Relaxed structures: CaHf2O5

In CaHf2O5, one O atom in 20 (next to 2 Ca and 2 Hf) was replaced by H or N. All runs used one cell of 32 atoms, in which the atoms and the lattice relaxed.

CaHf2O5 (Cmcm), relaxed in LDA (VASP):
{"group": "Cmcm", "cell": {"a": 3.909, "b": 10.573, "c": 10.77}, "sites": [["Ca", "4c", 0, 0.1925, 0.75], ["Hf", "8f", 0, 0.1339, 0.0643], ["O", "4c", 0, 0.1976, 0.25], ["O", "8f", 0, 0.0464, 0.6064], ["O", "8f", 0, 0.3066, 0.5581]]}

H substituting for O (next to 2 Ca and 2 Hf) in CaHf2O5 (Cmcm), 1 in 20, spin-polarized, relaxed in LDA (VASP):
32
Lattice="1.936 5.3065 0 -7.77 0.0097 0 3.885 -0.0048 10.8261" pbc="T T T"
O -5.835 2.083 0.631
Hf -3.888 1.432 0.703
Hf -0.005 1.404 0.69
O -1.945 2.052 0.674
O 1.931 4.803 1.132
O -1.908 4.818 1.18
O -3.892 2.084 2.716
O -0.007 2.08 2.697
Ca -1.947 3.259 2.729
Ca 1.938 3.255 2.684
O 1.977 4.813 4.233
O -1.954 4.808 4.281
Hf -3.89 1.409 4.723
Hf -0.003 1.427 4.71
O 1.94 2.047 4.739
O -1.95 2.078 4.782
Hf 1.941 3.894 6.027
O -3.901 3.245 6.082
O 0.015 3.236 6.068
Hf -1.94 3.883 6.136
O -0.078 0.498 6.516
O -3.851 0.484 6.564
Ca -3.911 2.011 8.12
Ca 0.008 1.964 8.12
O -1.937 3.183 8.12
H 1.954 3.5 8.12
O -3.851 0.484 9.675
O -0.078 0.498 9.723
Hf -1.94 3.883 10.103
O 0.015 3.236 10.171
O 3.869 3.235 10.157
Hf 1.941 3.894 10.212

N substituting for O (next to 2 Ca and 2 Hf) in CaHf2O5 (Cmcm), 1 in 20, spin-polarized, relaxed in LDA (VASP):
32
Lattice="1.9487 5.3029 0 -7.7949 0 0 3.8974 0 10.8356" pbc="T T T"
O -5.849 2.065 0.631
Hf -3.897 1.423 0.719
Hf -0.001 1.415 0.698
O -1.948 2.065 0.655
O 1.946 4.81 1.135
O -1.929 4.832 1.201
O -3.899 2.099 2.723
O -0.002 2.099 2.695
Ca -1.95 3.27 2.726
Ca 1.947 3.27 2.692
O 1.968 4.832 4.217
O -1.952 4.81 4.282
Hf -3.899 1.415 4.72
Hf 0.001 1.423 4.699
O -1.951 2.065 4.787
O 1.95 2.065 4.763
O -3.9 3.243 6.062
O 0.004 3.252 6.052
Hf -1.946 3.88 6.128
Hf 1.947 3.885 6.064
O -0.025 0.499 6.52
O -3.889 0.485 6.565
Ca -3.894 2 8.127
Ca -0.002 1.966 8.127
O -1.942 3.196 8.127
N 1.945 3.237 8.127
O -3.889 0.485 9.688
O -0.025 0.499 9.733
Hf -1.946 3.88 10.125
O 3.895 3.243 10.192
O 0.004 3.252 10.201
Hf 1.947 3.885 10.189
